Relaxed structures: TlSbSe2

In TlSbSe2, one Se atom in 16 (site 1 of 8) was replaced by P, S or As. All runs used one cell of 32 atoms, in which the atoms and the lattice relaxed.

TlSbSe2 (P1), relaxed in PBEsol:
32
Lattice="0.0012 8.1733 0.0116 -8.9962 -0.0014 -0.0365 -4.2891 4.1027 11.7278" pbc="T T T"
Sb -7.833 2.01 1.323
Se -1.006 4.057 1.256
Sb -7.832 6.097 1.329
Se -1.005 8.144 1.262
Se -5.948 4.055 1.415
Se -5.948 8.141 1.42
Tl -3.444 2.009 1.602
Tl -3.444 6.096 1.608
Tl -10.064 2.029 4.193
Tl -10.063 6.115 4.199
Sb -5.467 2.035 4.492
Se -3.534 4.072 4.529
Sb -5.466 6.121 4.498
Se -3.533 8.158 4.535
Se -7.583 4.071 4.589
Se -7.582 8.157 4.595
Se -5.702 6.112 7.111
Se -5.701 10.198 7.117
Sb -7.818 4.063 7.202
Se -9.751 6.111 7.171
Sb -7.817 8.15 7.208
Se -9.75 10.197 7.177
Tl -3.222 4.068 7.501
Tl -3.221 8.155 7.507
Tl -9.841 4.081 10.092
Tl -9.84 8.168 10.097
Se -7.336 6.123 10.285
Se -7.335 10.21 10.291
Sb -5.452 4.079 10.371
Se -12.278 6.121 10.444
Sb -5.452 8.166 10.377
Se -12.278 10.207 10.45

P substituting for Se (site 1 of 8) in TlSbSe2 (P1), 1 in 16, relaxed in PBEsol:
32
Lattice="-0.012 8.1087 0.0093 -8.9293 0.0134 -0.054 -4.2406 4.0751 11.7029" pbc="T T T"
Sb -7.849 1.998 1.232
Se -1.075 4.054 1.254
Sb -7.807 6.055 1.34
Se -1.095 8.048 1.277
Se -5.932 4.021 1.448
Tl -3.486 6.042 1.391
Se -5.927 8.105 1.444
Tl -3.434 2 1.579
Tl -9.92 2.035 4.137
Tl -10.017 6.089 4.153
Sb -5.457 2.033 4.466
Se -3.471 4.046 4.529
Sb -5.369 6.086 4.458
Se -3.477 8.119 4.523
Se -7.525 4.061 4.598
Se -7.526 8.1 4.609
Se -9.684 6.085 7.137
Se -5.618 6.08 7.084
Se -9.691 10.132 7.144
Se -5.646 10.137 7.093
Sb -7.733 4.041 7.22
Sb -7.736 8.121 7.231
Tl -3.16 4.067 7.523
Tl -3.162 8.087 7.504
Tl -9.737 4.077 10.096
Tl -9.763 8.071 10.12
Se -7.277 6.076 10.228
Se -7.388 10.149 10.173
Sb -5.234 7.966 10.341
Sb -5.304 4.139 10.355
P -12.264 6.076 10.405
Se -12.147 10.146 10.437

P substituting for Se (site 1 of 8) in TlSbSe2 (P1), 1 in 16, relaxed in r2SCAN:
32
Lattice="-0.0465 8.2737 -0.1025 -9.1305 0.052 -0.069 -4.337 4.014 12.1425" pbc="T T T"
Sb -7.93 2.01 1.176
Se -1.068 4.146 1.194
Sb -7.984 6.165 1.192
Se -1.151 8.163 1.24
Se -6.114 8.32 1.233
Se -6.125 4.102 1.357
Tl -3.571 6.119 1.377
Tl -3.5 2.032 1.708
Tl -10.257 6.181 4.216
Tl -10.104 2.055 4.27
Sb -5.428 6.101 4.647
Sb -5.611 1.964 4.729
Se -7.7 4.099 4.748
Se -3.594 4.118 4.732
Se -3.645 8.218 4.66
Se -7.718 8.281 4.742
Se -5.787 6.175 7.236
Se -9.925 10.333 7.237
Se -5.81 10.335 7.206
Sb -7.938 4.305 7.321
Se -9.864 6.233 7.254
Sb -8.001 8.443 7.331
Tl -3.305 8.315 7.672
Tl -3.29 4.188 7.825
Tl -9.923 3.936 10.359
Tl -10.094 7.991 10.434
Se -7.549 10.282 10.535
Se -7.358 5.995 10.697
P -12.547 6.043 10.79
Sb -5.264 7.819 10.762
Se -12.426 10.202 10.764
Sb -5.638 3.938 10.905

S substituting for Se (site 1 of 8) in TlSbSe2 (P1), 1 in 16, relaxed in PBEsol:
32
Lattice="0.0014 8.1554 0.0184 -8.9799 -0.0017 -0.0335 -4.2856 4.1049 11.7258" pbc="T T T"
Sb -7.844 2.005 1.292
Se -1.001 4.058 1.263
Sb -7.791 6.083 1.347
Se -1 8.116 1.272
Se -5.927 4.034 1.407
Se -5.927 8.134 1.418
Tl -3.429 2.003 1.606
Tl -3.453 6.081 1.585
Tl -10.05 2.032 4.202
Tl -10.054 6.109 4.19
Sb -5.47 2.04 4.482
Se -3.528 4.072 4.534
Sb -5.455 6.118 4.495
Se -3.527 8.145 4.545
Se -7.578 4.064 4.593
Se -7.576 8.149 4.601
Se -5.696 6.102 7.108
Se -5.689 10.181 7.115
Sb -7.807 4.047 7.208
Se -9.74 6.101 7.166
Sb -7.809 8.134 7.216
Se -9.745 10.178 7.196
Tl -3.229 4.07 7.505
Tl -3.227 8.127 7.517
Tl -9.868 4.136 10.085
Tl -9.866 8.114 10.093
Se -7.307 6.123 10.283
Se -7.281 10.201 10.271
Sb -5.406 4.101 10.374
Sb -5.407 8.148 10.383
Se -12.233 10.198 10.465
S -12.307 6.119 10.555

S substituting for Se (site 1 of 8) in TlSbSe2 (P1), 1 in 16, relaxed in r2SCAN:
32
Lattice="0.0011 8.233 0.0081 -9.1987 -0.0014 -0.0603 -4.357 4.1282 12.2185" pbc="T T T"
Sb -7.998 2.029 1.217
Se -6.083 4.087 1.321
Se -1.005 4.082 1.265
Sb -7.888 6.145 1.266
Se -6.082 8.203 1.328
Se -1.005 8.212 1.269
Tl -3.492 2.027 1.704
Tl -3.515 6.144 1.689
Tl -10.228 2.042 4.334
Tl -10.22 6.158 4.296
Sb -5.543 2.05 4.768
Se -7.735 4.088 4.814
Se -3.631 4.104 4.811
Sb -5.522 6.167 4.775
Se -7.734 8.22 4.818
Se -3.63 8.21 4.816
Se -9.923 6.152 7.341
Se -5.828 6.155 7.35
Sb -8.032 4.086 7.391
Sb -8.03 8.203 7.394
Se -9.931 10.269 7.374
Se -5.816 10.271 7.353
Tl -3.348 4.103 7.845
Tl -3.349 8.2 7.851
Tl -10.112 4.159 10.454
Tl -10.112 8.167 10.455
Se -7.44 6.163 10.818
Se -7.406 10.278 10.811
Sb -5.576 4.112 10.906
Sb -5.58 8.21 10.91
Se -12.516 10.278 10.908
S -12.561 6.159 11.007

As substituting for Se (site 1 of 8) in TlSbSe2 (P1), 1 in 16, relaxed in PBEsol:
32
Lattice="0.0136 8.117 0.0296 -8.9695 -0.0155 -0.0551 -4.2456 4.0961 11.738" pbc="T T T"
Sb -7.833 1.992 1.251
Se -1.051 4.042 1.295
Sb -7.819 6.046 1.337
Se -1.038 8.076 1.281
Se -5.935 4.015 1.442
Tl -3.449 6.058 1.521
Se -5.937 8.071 1.466
Tl -3.445 1.987 1.609
Tl -9.964 2.007 4.168
Tl -10.029 6.07 4.194
Sb -5.472 2.026 4.49
Se -3.491 4.038 4.517
Sb -5.397 6.085 4.506
Se -3.481 8.108 4.533
Se -7.545 4.047 4.614
Se -7.541 8.095 4.624
Se -5.628 6.073 7.135
Se -5.645 10.12 7.137
Sb -7.757 4.014 7.235
Se -9.702 6.058 7.171
Sb -7.751 8.08 7.244
Se -9.697 10.13 7.212
Tl -3.162 4.039 7.498
Tl -3.149 8.098 7.523
Tl -9.773 4.082 10.175
Tl -9.756 8.136 10.161
Se -7.39 10.156 10.217
As -12.225 6.1 10.305
Se -7.287 6.107 10.272
Sb -5.313 4.163 10.378
Sb -5.369 8.085 10.427
Se -12.193 10.146 10.462

As substituting for Se (site 1 of 8) in TlSbSe2 (P1), 1 in 16, relaxed in r2SCAN:
32
Lattice="0.0565 8.2774 0.1073 -9.1468 -0.0634 -0.0617 -4.3026 4.265 12.2777" pbc="T T T"
Sb -7.922 2.071 1.27
Se -1.003 8.233 1.349
Se -6.06 4.048 1.395
Se -1.064 4.148 1.395
Sb -7.902 6.183 1.359
Se -6.06 8.221 1.52
Tl -3.474 6.219 1.608
Tl -3.484 2.03 1.773
Tl -10.098 2.037 4.353
Tl -10.177 6.188 4.392
Sb -5.585 2.16 4.804
Se -3.59 4.147 4.841
Sb -5.371 6.284 4.819
Se -7.657 4.085 4.915
Se -3.52 8.246 4.875
Se -7.641 8.264 4.924
Se -9.795 6.122 7.434
Se -5.717 6.2 7.41
Sb -7.956 3.93 7.505
Sb -7.855 8.053 7.496
Se -9.818 10.322 7.523
Se -5.692 10.299 7.488
Tl -3.228 4.062 7.865
Tl -3.203 8.214 7.942
Tl -9.869 8.435 10.531
Tl -9.993 4.278 10.651
Se -7.477 10.37 10.844
Sb -5.286 4.473 10.939
As -12.478 6.322 10.894
Se -7.342 6.361 10.882
Sb -5.603 8.401 11.101
Se -12.373 10.429 11.062
